Computed properties of Pb2OTe (R-3m)

Pb2OTe was derived from Ca2OTe (R-3m; itself made from CaO by substitution) by replacing Ca by Pb.

We optimised the atoms and lattice with plane-wave PBE in VASP, keeping the symmetry. For comparison we relaxed it with the machine-learned potential SevenNet-0.

Computing times, on virtual CPUs of a shared server
Method | k-points | One run
PBE (VASP) | 10×10×10 | 2.1 min on 1 CPU
r2SCAN (VASP) | 10×10×10 | 2.4 min on 2 CPUs
SevenNet-0 | n/a | under 1 s on 1 CPU
One run is the wall time to compute the 4-atom cell from scratch, at fixed geometry with those k-points, plus any analysis of its bands, orbitals and charges, which differs between methods.

A machine-learned potential finds that this structure, once disturbed, distorts and gains at least 131 meV per atom. The density of states is a broadened average over interpolated bands, and can be 20% or more from the value at the Fermi level itself. The orbitals' densities at the program's own Fermi level add up to more than the PBE density of states. Two such values in three are over 10% too low, and some by half.

The crystal is trigonal (R-3m). Its primitive cell in POSCAR format:
Pb2OTe
1.0
2.0712 3.5874 0
-2.0712 3.5874 0
0 -2.3916 6.8926
O Pb Te
1 2 1
Direct
0 0 0
0.2698 0.2698 0.8095
0.7302 0.7302 0.1905
0.5 0.5 0.5

Property | Method and value
Formation energy (eV/atom) | PBE gives −0.550, SevenNet-0 gives −0.575
Volume per atom (Å³) | PBE gives 25.61, SevenNet-0 gives 25.94
Density of states at E_F (states/eV per atom) | PBE gives 0.02

It has no band gap in PBE.

At 0 K, SevenNet-0 finds it unstable against strain.